TaZr4Ti3Si8 (Pm)

TaZr4Ti3Si8 was modelled from HfZr4Ti3Si8 (Pm; itself made from TiSi by substitution) by replacing Hf by Ta.

How was it computed?
We optimised the atoms and lattice with plane-wave PBE in VASP, keeping the symmetry. We then ran rSCAN (Quantum ESPRESSO) on the result. For comparison we relaxed it with the machine-learned potential MACE-MPA-0.

Computing times, on virtual CPUs of a shared server
Method | k-points | One run
PBE (VASP) | 4×8×3 | not given
rSCAN (Quantum ESPRESSO) | 4×8×3 | 7.1 min on 16 CPUs
MACE-MPA-0 | n/a | under 1 s on 1 CPU
One run is the wall time to compute the 16-atom cell from scratch, at fixed geometry with those k-points, plus any analysis of its bands, orbitals and charges, which differs between methods.

The density of states is a broadened average over interpolated bands, and can be 20% or more from the value at the Fermi level itself.

What does the calculation predict?
Formation energy (eV/atom): PBE gives −0.797, MACE-MPA-0 gives −0.804
Volume per atom (Å³): PBE gives 16.39, MACE-MPA-0 gives 16.31
Bulk modulus (GPa): MACE-MPA-0 gives 155
Density of states within 0.4 eV of E_F (states/eV per atom): PBE gives 0.39, rSCAN gives 0.35

It has no band gap in PBE, and the states at the Fermi level are mainly Ti d and Zr d.

What is known of its stability?
At 0 K, MACE-MPA-0 finds no imaginary vibration in a supercell of 64 atoms.

Where are the atoms?
The crystal is monoclinic (Pm). Its primitive cell in extended XYZ format, in Å:
16
Lattice="0 6.7678 0.0143 3.7448 0 0 0 0.0216 -10.3468" pbc="T T T"
Si 0 3.789 -4.514
Si 1.872 3.103 -0.626
Si 1.872 6.455 -1.854
Si 0 0.237 -3.346
Si 0 3.732 -9.523
Si 1.872 3.204 -5.96
Si 1.872 6.41 -7.029
Si 0 0.242 -8.484
Ti 1.872 5.602 -4.539
Ti 0 4.611 -7.111
Ti 1.872 5.582 -9.65
Zr 0 4.553 -1.896
Zr 1.872 2.224 -3.256
Zr 0 1.172 -0.619
Zr 0 1.223 -5.865
Ta 1.872 2.176 -8.388